Relaxed structures: FeRu

Biaxial strain was applied to FeRu in the (001) plane. Positive strain is tensile. Indices refer to the conventional cell of the ordered crystal (P4/nmm). The atoms and the rest of the lattice relaxed, so that the only stress is the imposed one.

FeRu (P4/nmm), -1.5% biaxial strain in the (001) plane, spin-polarized, relaxed in PBEsol (VASP):
{"group": "P4/nmm", "origin": 2, "cell": {"a": 2.657, "c": 13.588}, "sites": [["Fe", "2c", 0.25, 0.25, 0.4454], ["Fe", "2c", 0.25, 0.25, 0.6656], ["Ru", "2c", 0.25, 0.25, 0.2101], ["Ru", "2c", 0.25, 0.25, 0.9312]]}

FeRu (P4/nmm), +1.5% biaxial strain in the (001) plane, spin-polarized, relaxed in PBEsol (VASP):
{"group": "P4/nmm", "origin": 2, "cell": {"a": 2.738, "c": 13.075}, "sites": [["Fe", "2c", 0.25, 0.25, 0.4451], ["Fe", "2c", 0.25, 0.25, 0.6638], ["Ru", "2c", 0.25, 0.25, 0.2125], ["Ru", "2c", 0.25, 0.25, 0.9308]]}

FeRu (P4/nmm), +3% biaxial strain in the (001) plane, spin-polarized, relaxed in PBEsol (VASP):
{"group": "P4/nmm", "origin": 2, "cell": {"a": 2.778, "c": 12.837}, "sites": [["Fe", "2c", 0.25, 0.25, 0.4448], ["Fe", "2c", 0.25, 0.25, 0.6634], ["Ru", "2c", 0.25, 0.25, 0.2133], ["Ru", "2c", 0.25, 0.25, 0.9302]]}

FeRu (P4/nmm), +3% biaxial strain in the (001) plane, other dimensions held, spin-polarized, relaxed in PBEsol (VASP):
{"group": "P4/nmm", "origin": 2, "cell": {"a": 2.778, "c": 13.319}, "sites": [["Fe", "2c", 0.25, 0.25, 0.4445], ["Fe", "2c", 0.25, 0.25, 0.6659], ["Ru", "2c", 0.25, 0.25, 0.2105], ["Ru", "2c", 0.25, 0.25, 0.931]]}
